Relaxed structures: Np

Biaxial strain was applied to pure Np in the (001) plane. Positive strain is tensile. The atoms and the rest of the lattice relaxed, so that the only stress is the imposed one.

Np (P4/nmm), relaxed in r2SCAN (our DFT code):
{"group": "P4/nmm", "origin": 2, "cell": {"a": 4.57, "c": 3.475}, "sites": [["Np", "2a", 0.25, 0.75, 0], ["Np", "2c", 0.25, 0.25, 0.6924]]}

Np (P4/nmm), relaxed in SOGGA11 (VASP):
{"group": "P4/nmm", "origin": 2, "cell": {"a": 4.497, "c": 3.311}, "sites": [["Np", "2a", 0.25, 0.75, 0], ["Np", "2c", 0.25, 0.25, 0.6879]]}

Np (P4/nmm), relaxed in r2SCAN+SOC (our DFT code):
{"group": "P4/nmm", "origin": 2, "cell": {"a": 4.596, "c": 3.454}, "sites": [["Np", "2a", 0.25, 0.75, 0], ["Np", "2c", 0.25, 0.25, 0.6855]]}

Np (P4/nmm), relaxed in HSE06 (our DFT code):
{"group": "P4/nmm", "origin": 2, "cell": {"a": 4.509, "c": 3.496}, "sites": [["Np", "2a", 0.25, 0.75, 0], ["Np", "2c", 0.25, 0.25, 0.7022]]}

Np (P4/nmm), +1.2% biaxial strain in the (001) plane, relaxed in r2SCAN (our DFT code):
{"group": "P4/nmm", "origin": 2, "cell": {"a": 4.625, "c": 3.438}, "sites": [["Np", "2a", 0.25, 0.75, 0], ["Np", "2c", 0.25, 0.25, 0.6943]]}

Np (P4/nmm), +1.2% biaxial strain in the (001) plane, relaxed in PBEsol (our DFT code):
{"group": "P4/nmm", "origin": 2, "cell": {"a": 4.613, "c": 3.362}, "sites": [["Np", "2a", 0.25, 0.75, 0], ["Np", "2c", 0.25, 0.25, 0.682]]}

Np (P4/nmm), +1.2% biaxial strain in the (001) plane, relaxed in SOGGA11 (VASP):
{"group": "P4/nmm", "origin": 2, "cell": {"a": 4.55, "c": 3.259}, "sites": [["Np", "2a", 0.25, 0.75, 0], ["Np", "2c", 0.25, 0.25, 0.6926]]}

Np (P4/nmm), +1.2% biaxial strain in the (001) plane, relaxed in r2SCAN+SOC (our DFT code):
{"group": "P4/nmm", "origin": 2, "cell": {"a": 4.651, "c": 3.415}, "sites": [["Np", "2a", 0.25, 0.75, 0], ["Np", "2c", 0.25, 0.25, 0.687]]}

Np (P4/nmm), +2.4% biaxial strain in the (001) plane, relaxed in r2SCAN (our DFT code):
{"group": "P4/nmm", "origin": 2, "cell": {"a": 4.68, "c": 3.396}, "sites": [["Np", "2a", 0.25, 0.75, 0], ["Np", "2c", 0.25, 0.25, 0.6958]]}

Np (P4/nmm), +2.4% biaxial strain in the (001) plane, relaxed in PBEsol (our DFT code):
{"group": "P4/nmm", "origin": 2, "cell": {"a": 4.668, "c": 3.313}, "sites": [["Np", "2a", 0.25, 0.75, 0], ["Np", "2c", 0.25, 0.25, 0.6828]]}

Np (P4/nmm), +2.4% biaxial strain in the (001) plane, relaxed in SOGGA11 (VASP):
{"group": "P4/nmm", "origin": 2, "cell": {"a": 4.604, "c": 3.191}, "sites": [["Np", "2a", 0.25, 0.75, 0], ["Np", "2c", 0.25, 0.25, 0.6981]]}

Np (P4/nmm), +2.4% biaxial strain in the (001) plane, relaxed in r2SCAN+SOC (our DFT code):
{"group": "P4/nmm", "origin": 2, "cell": {"a": 4.706, "c": 3.37}, "sites": [["Np", "2a", 0.25, 0.75, 0], ["Np", "2c", 0.25, 0.25, 0.6876]]}

Np (P4/nmm), +3.6% biaxial strain in the (001) plane, relaxed in r2SCAN (our DFT code):
{"group": "P4/nmm", "origin": 2, "cell": {"a": 4.735, "c": 3.341}, "sites": [["Np", "2a", 0.25, 0.75, 0], ["Np", "2c", 0.25, 0.25, 0.6971]]}

Np (P4/nmm), +3.6% biaxial strain in the (001) plane, relaxed in PBEsol (our DFT code):
{"group": "P4/nmm", "origin": 2, "cell": {"a": 4.723, "c": 3.25}, "sites": [["Np", "2a", 0.25, 0.75, 0], ["Np", "2c", 0.25, 0.25, 0.6832]]}

Np (P4/nmm), +3.6% biaxial strain in the (001) plane, relaxed in SOGGA11 (VASP):
{"group": "P4/nmm", "origin": 2, "cell": {"a": 4.658, "c": 3.114}, "sites": [["Np", "2a", 0.25, 0.75, 0], ["Np", "2c", 0.25, 0.25, 0.7032]]}

Np (P4/nmm), +3.6% biaxial strain in the (001) plane, relaxed in r2SCAN+SOC (our DFT code):
{"group": "P4/nmm", "origin": 2, "cell": {"a": 4.762, "c": 3.318}, "sites": [["Np", "2a", 0.25, 0.75, 0], ["Np", "2c", 0.25, 0.25, 0.6876]]}

Np (P4/nmm), +3.6% biaxial strain in the (001) plane, relaxed in HSE06 (our DFT code):
{"group": "P4/nmm", "origin": 2, "cell": {"a": 4.671, "c": 3.368}, "sites": [["Np", "2a", 0.25, 0.75, 0], ["Np", "2c", 0.25, 0.25, 0.7096]]}

Np (P4/nmm), +3.6% biaxial strain in the (001) plane, other dimensions held, relaxed in r2SCAN (our DFT code):
{"group": "P4/nmm", "origin": 2, "cell": {"a": 4.735, "c": 3.475}, "sites": [["Np", "2a", 0.25, 0.75, 0], ["Np", "2c", 0.25, 0.25, 0.7039]]}

Np (P4/nmm), +3.6% biaxial strain in the (001) plane, other dimensions held, relaxed in PBEsol (our DFT code):
{"group": "P4/nmm", "origin": 2, "cell": {"a": 4.723, "c": 3.403}, "sites": [["Np", "2a", 0.25, 0.75, 0], ["Np", "2c", 0.25, 0.25, 0.6909]]}

Np (P4/nmm), +3.6% biaxial strain in the (001) plane, other dimensions held, relaxed in SOGGA11 (VASP):
{"group": "P4/nmm", "origin": 2, "cell": {"a": 4.658, "c": 3.311}, "sites": [["Np", "2a", 0.25, 0.75, 0], ["Np", "2c", 0.25, 0.25, 0.7107]]}

Np (P4/nmm), +3.6% biaxial strain in the (001) plane, other dimensions held, relaxed in r2SCAN+SOC (our DFT code):
{"group": "P4/nmm", "origin": 2, "cell": {"a": 4.762, "c": 3.454}, "sites": [["Np", "2a", 0.25, 0.75, 0], ["Np", "2c", 0.25, 0.25, 0.695]]}
